Tetragonal Ti2Pd2Cu2InAl from first principles

This crystal was modelled from Ti2Pd2Au2InAl (P-4m2) by replacing Au by Cu.

How was it computed?
We optimised the atoms and lattice with plane-wave r2SCAN in our DFT code, keeping the symmetry. For comparison we relaxed it with the hybrid HSE06 (our DFT code) and PBEsol (our DFT code).

Computing times, on virtual CPUs of a shared AMD EPYC server
Method | k-points | One run
r2SCAN (our DFT code) | 9×9×6 | 1.7 min on 1 CPU
r2SCAN (VASP) | 9×9×6 | not given
PBEsol (our DFT code) | 9×9×6 | 55 s on 1 CPU
r2SCAN (our DFT code, second run) | 9×9×6 | 64 s on 1 CPU
HSE06 (our DFT code) | 7×7×5 | 85 s on 4 CPUs
One run is the wall time to compute the 8-atom cell from scratch, at fixed geometry with those k-points, plus any analysis of its bands, orbitals and charges, which differs between methods.

The resistivity is only the part that phonons cause in a perfect, ordered crystal, by the Boltzmann equation with harmonic phonons and no thermal expansion. In tests, half of 74 compounds measured 1.1 to 2 times r2SCAN's value, or 1.2 to 2.1 times PBEsol's, in part from their defects. A quarter measured more, carbides often several times as much, and a few about a third less than was computed. The mean over directions is the inverse of the mean conductivity, and is near a polycrystal's value. HSE06 tends to make a metal's bands too wide and its moments too large, so a GGA is often nearer to measurement.

Where are the atoms?
data_Ti2Pd2Cu2InAl
_symmetry_space_group_name_H-M 'P-4m2'
_symmetry_Int_Tables_number 115
_cell_length_a 4.348
_cell_length_b 4.348
_cell_length_c 6.332
_cell_angle_alpha 90
_cell_angle_beta 90
_cell_angle_gamma 90
loop_
_atom_site_label
_atom_site_fract_x
_atom_site_fract_y
_atom_site_fract_z
Al1 0 0 0.5
Ti1 0 0 0
Ti2 0.5 0.5 0.5
Pd1 0 0.5 0.2707
In1 0.5 0.5 0
Cu1 0.5 0 0.2672

What is known of its stability?
At 0 K, PBEsol finds no imaginary vibration in a supercell of 144 atoms.

What does the calculation predict?
Property | r2SCAN | HSE06 | PBEsol
Formation energy (eV/atom) | −0.497 | −0.551 | −0.485
Volume per atom (Å³) | 14.96 | 15.01 | 14.73
Resistivity from phonons at 300 K (mean over directions), in μΩ cm | n/a | n/a | 44.3
Bulk modulus (GPa) | n/a | n/a | 155

It has no band gap in r2SCAN. It has none in HSE06 either.